Relaxed structures: HfZrSe2Te2

One point defect at a time was put into HfZrSe2Te2: Zr vacancy; Se interstitial. The perfect cell has 24 atoms. Its lattice was held, and the atoms relaxed.

A neutral Zr vacancy in HfZrSe2Te2 (Pm), 24-atom cell, relaxed in PBE+D3(BJ) (VASP):
23
Lattice="-6.5812 0 -6.3547 6.5882 0 -6.3623 -0.0035 -7.5908 6.3585" pbc="T T T"
Te 1.095 -1.943 -8.154
Te 4.279 0 -8.192
Te -2.178 0 -8.116
Zr -0.029 -3.895 -6.195
Hf 3.337 -1.911 -6.232
Hf -3.294 -1.847 -6.157
Zr 0.026 0 -6.233
Se -1.127 -5.765 -4.825
Se 5.458 -1.826 -4.829
Se 2.227 0 -4.751
Se -4.381 -3.791 -4.725
Se 2.203 -3.8 -4.729
Se -1.065 -1.903 -4.724
Se -4.272 0 -4.662
Te 1.091 -5.648 -1.795
Te -2.23 -3.847 -1.778
Te 4.355 -3.743 -1.782
Te -5.482 -5.837 -1.696
Te 1.102 -1.754 -1.7
Hf 3.334 -5.68 0.127
Hf -3.298 -5.743 0.202
Zr -0.033 -3.696 0.164
Se -1.068 -5.688 1.635

A neutral Se interstitial in HfZrSe2Te2 (Pm), 24-atom cell, relaxed in PBE+D3(BJ) (VASP):
25
Lattice="-6.5812 0 -6.3547 6.5882 0 -6.3623 -0.0035 -7.5908 6.3585" pbc="T T T"
Te 1.068 -1.925 -8.137
Te 4.425 -0.037 -8.142
Zr -0.016 -3.795 -6.257
Hf -3.261 -1.908 -6.256
Zr -0.013 -7.556 -6.21
Hf 3.31 -1.861 -6.226
Zr -0.013 -0.035 -6.21
Se -4.436 -3.795 -4.815
Se 2.268 -3.795 -4.766
Se -1.15 -5.706 -4.708
Se -1.15 -1.885 -4.708
Se 5.487 -1.933 -4.745
Se -4.352 -0.046 -4.737
Se 0.067 -3.795 -2.535
Te 1.314 -6.1 -1.872
Te 1.314 -1.491 -1.872
Te -2.163 -7.554 -1.779
Te -5.52 -5.665 -1.774
Te -2.628 -3.795 -1.832
Te 4.368 -3.795 -1.795
Zr -0.038 -3.795 -0.006
Hf -3.278 -5.73 0.137
Hf 3.32 -5.683 0.099
Se 2.23 -7.545 1.618
Se -1.101 -5.658 1.617
